Computed properties of Na2PuCl6 (C2/m)

Na2PuCl6 was modelled from K2PuCl6 (C2/m) by replacing K by Na.

We optimised the atoms and lattice with plane-wave PBEsol, keeping the symmetry. For comparison we relaxed it with the hybrid HSE06.

Computing times, on virtual CPUs of a shared AMD EPYC server
Method | k-points | One run
PBEsol | 4×4×4 | 74 s on 1 CPU
HSE06 | 3×3×3 | 3.7 min on 16 CPUs
One run is the wall time to compute the 9-atom cell from scratch, at fixed geometry with those k-points, plus any analysis of its bands, orbitals and charges, which differs between methods. Semilocal runs correct the energies, forces and stresses of HSE06 for a coarse k-mesh, and a single run's time leaves them out.

In compounds of U, Np and Pu the orbital moment opposes the spin and is usually the larger, so a spin moment doesn't compare with a measured moment. Spin-orbit coupling is strong in a 5f shell, and a method leaves it out unless its name or settings say otherwise. Spin-orbit coupling splits 5f bands by about 1 eV, so the gaps, masses and densities of states of a method without it are rough. Energies that count from Pu use its fcc form with parallel spins, and not the stable α phase. PBEsol: Without a Hubbard U, the 5f levels lie too near the Fermi level, and PBEsol's volumes for magnetic 5f compounds are typically 4 to 5% below the measured ones. HSE06: A partly filled 5f shell can settle in one of several states, which need not be the lowest, nor the same in every cell. The HSE06 k-mesh is coarse, which can put its gap about 0.05 eV off. Bulk Na2PuCl6 was computed with parallel spins. At its relaxed geometry under PBEsol, the lower of two antiparallel starts ends within 15 meV per magnetic atom, so the true order is left open.

The crystal is monoclinic, C2/m (No. 12), with a = 12.130 Å, b = 7.285 Å, c = 6.735 Å, β = 120.1°. Its sites are Cl 4i (0.2241, 0, 0.053), 8j (0.0756, 0.245, 0.319); Na 4i (0.2459, 0, 0.668); Pu 2a (0, 0, 0).

Property | Method and value
Band gap (eV) | PBEsol gives 0.39, HSE06 gives 2.77
Formation energy (eV/atom) | PBEsol gives −1.810
Spin moment per atom (μB) | PBEsol gives 0.44, HSE06 gives 0.44
Volume per atom (Å³) | PBEsol gives 28.60, HSE06 gives 32.09

In PBEsol the valence edge is mainly Pu f; the conduction edge is mainly Pu f. r2SCAN in a DFT program has no result, as its electronic state failed the program's own checks.

At 0 K, PBEsol finds almost no stiffness against one strain.